Orthorhombic La2Mn3Ge5 from first principles

The starting structure is that of La2Ru3Ge5 (Ibam), with Ru replaced by Mn.

Method
VASP relaxed the atoms and the lattice in PBE, with PBE PAW potentials (Mn_pv, Ge_d, La), a 520 eV cutoff, Gaussian smearing of 0.1 eV and 5×5×5 k-points along the computed cell's own vectors. The spins are collinear and spin–orbit coupling is left out, so no moment has an orbital part. An atom's moment is the part within a sphere round it, so the atoms' moments needn't add up to the cell's. In a test, such moments on V to Ni lay typically 0.2 to 0.4 μB from measured ordered moments. In a test, a search of spin orders like the one below ended with antiparallel spins for three in four known antiferromagnets, and with parallel ones for seven in eight ferromagnets.

Computing times, on virtual CPUs of a shared server
Method | k-points | Work | Runs | Total CPU time
PBE (VASP) | 5×5×5 | 1 cell of 20 atoms, relaxed | 8 | 21 h
A total includes any relaxation, mostly from another method's geometry, and further runs for band edges, spin states, other properties or references, whose cells and meshes can differ.

The PBE formation energy is against the pure elements, each relaxed by the same method, and has no fitted corrections. In a test on known compounds, such values lay typically 0.05 eV per atom from measured enthalpies, and over 0.18 in one case of ten. It doesn't show whether the crystal is stable against other compounds.

Structure
The crystal is orthorhombic (Ibam). Its 20-atom cell in extended XYZ format, in Å:
20
Lattice="-5.0419 6.2619 2.9905 5.0419 -6.2619 2.9905 5.0419 6.2619 -2.9905" pbc="T T T"
Mn -0.89 1.769 2.99
Mn 4.152 4.493 2.99
Mn 5.932 4.493 0
Mn 0.89 1.769 0
Mn 0 6.262 1.495
Mn 5.042 0 1.495
Ge 1.757 7.476 0
Ge 5.042 2.709 1.495
Ge 5.042 -2.709 1.495
Ge 1.757 5.048 2.99
Ge 0 0 1.495
Ge 3.285 -1.214 2.99
Ge 3.285 1.214 0
Ge 0 8.971 1.495
Ge 0 3.553 1.495
Ge 0 0 4.486
La 2.378 1.682 2.99
La 7.706 1.682 0
La -2.664 4.58 2.99
La 2.664 4.58 0

Spin moments in μB, in the same order of atoms:
PBE: 2.48 2.48 2.48 2.48 −2.92 −2.92 −0.01 −0.03 −0.03 −0.01 −0.09 −0.01 −0.01 −0.03 −0.03 −0.09 −0.04 −0.04 −0.04 −0.04

Results
Property | Method and value
Net spin moment of the 20-atom cell | PBE gives 3.54 μB
Formation energy | PBE gives −0.437 eV/atom
Volume | PBE gives 18.88 Å³ per atom

In PBE the state given has antiparallel spins that don't cancel, and no gap or one of under 0.1 eV. Its spins started with sizes of 4 μB on Mn. The crystal was first relaxed from a start with parallel spins, and two other patterns of signs were then tried at that geometry. The lower lay 2 meV per atom of Mn below the first state, so it was relaxed in its turn and is the one given. The first had parallel spins, with a net moment of 15.74 μB for this cell. So small a difference leaves the true order open. The relaxation kept the symmetry of the atoms and their starting spins. Any distortions of under 0.02 Å were then averaged out.